Relaxed structures: AuZn5

Biaxial strain was applied to AuZn5 in the (010) plane. Positive strain is tensile. Indices refer to the conventional cell of the ordered crystal (P21/m). On the cubic axes of the simpler crystal in which Zn and Au aren't told apart, (010) is of the type {110}. The atoms and the rest of the lattice relaxed, so that the only stress is the imposed one.

AuZn5 (P21/m), relaxed in PBEsol (VASP):
{"group": "P2_1/m", "cell": {"a": 3.798, "b": 7.986, "c": 5.803, "beta": 94.65}, "sites": [["Au", "2e", 0.2476, 0.75, 0.3769], ["Zn", "2e", 0.2521, 0.75, 0.8724], ["Zn", "4f", 0.2457, 0.0836, 0.3705], ["Zn", "4f", 0.2551, 0.0822, 0.8783]]}

AuZn5 (P21/m), -0.75% biaxial strain in the (010) plane, relaxed in r2SCAN (VASP):
{"group": "P2_1/m", "cell": {"a": 3.786, "b": 8.037, "c": 5.889, "beta": 96.14}, "sites": [["Au", "2e", 0.2477, 0.75, 0.3768], ["Zn", "2e", 0.255, 0.75, 0.8704], ["Zn", "4f", 0.2446, 0.0833, 0.3702], ["Zn", "4f", 0.255, 0.0821, 0.8797]]}

AuZn5 (P21/m), -0.75% biaxial strain in the (010) plane, relaxed in PBEsol (VASP):
{"group": "P2_1/m", "cell": {"a": 3.769, "b": 8.054, "c": 5.762, "beta": 94.66}, "sites": [["Au", "2e", 0.2469, 0.75, 0.3776], ["Zn", "2e", 0.2519, 0.75, 0.8726], ["Zn", "4f", 0.2461, 0.0829, 0.37], ["Zn", "4f", 0.2551, 0.0819, 0.8787]]}

AuZn5 (P21/m), -1.5% biaxial strain in the (010) plane, relaxed in r2SCAN (VASP):
{"group": "P2_1/m", "cell": {"a": 3.758, "b": 8.101, "c": 5.844, "beta": 96.14}, "sites": [["Au", "2e", 0.2476, 0.75, 0.3777], ["Zn", "2e", 0.254, 0.75, 0.8722], ["Zn", "4f", 0.2447, 0.0828, 0.3684], ["Zn", "4f", 0.2564, 0.082, 0.8784]]}

AuZn5 (P21/m), -1.5% biaxial strain in the (010) plane, relaxed in PBEsol (VASP):
{"group": "P2_1/m", "cell": {"a": 3.741, "b": 8.135, "c": 5.718, "beta": 94.66}, "sites": [["Au", "2e", 0.247, 0.75, 0.3787], ["Zn", "2e", 0.2514, 0.75, 0.873], ["Zn", "4f", 0.246, 0.0818, 0.3693], ["Zn", "4f", 0.2552, 0.0819, 0.8791]]}

AuZn5 (P21/m), -2.25% biaxial strain in the (010) plane, relaxed in r2SCAN (VASP):
{"group": "P2_1/m", "cell": {"a": 3.729, "b": 8.188, "c": 5.8, "beta": 96.14}, "sites": [["Au", "2e", 0.2476, 0.75, 0.3778], ["Zn", "2e", 0.2548, 0.75, 0.8718], ["Zn", "4f", 0.2444, 0.0822, 0.3681], ["Zn", "4f", 0.2562, 0.0818, 0.8788]]}

AuZn5 (P21/m), -2.25% biaxial strain in the (010) plane, relaxed in PBEsol (VASP):
{"group": "P2_1/m", "cell": {"a": 3.712, "b": 8.21, "c": 5.675, "beta": 94.66}, "sites": [["Au", "2e", 0.2468, 0.75, 0.3785], ["Zn", "2e", 0.2505, 0.75, 0.8731], ["Zn", "4f", 0.2464, 0.0812, 0.3688], ["Zn", "4f", 0.2551, 0.0818, 0.8801]]}

AuZn5 (P21/m), -2.25% biaxial strain in the (010) plane, other dimensions held, relaxed in r2SCAN (VASP):
{"group": "P2_1/m", "cell": {"a": 3.729, "b": 7.988, "c": 5.8, "beta": 96.14}, "sites": [["Au", "2e", 0.2486, 0.75, 0.3771], ["Zn", "2e", 0.2559, 0.75, 0.8731], ["Zn", "4f", 0.2435, 0.0834, 0.368], ["Zn", "4f", 0.2558, 0.0815, 0.879]]}

AuZn5 (P21/m), -2.25% biaxial strain in the (010) plane, other dimensions held, relaxed in PBEsol (VASP):
{"group": "P2_1/m", "cell": {"a": 3.712, "b": 7.985, "c": 5.675, "beta": 94.66}, "sites": [["Au", "2e", 0.2475, 0.75, 0.3769], ["Zn", "2e", 0.2519, 0.75, 0.8727], ["Zn", "4f", 0.2461, 0.0827, 0.3689], ["Zn", "4f", 0.2548, 0.0815, 0.8798]]}
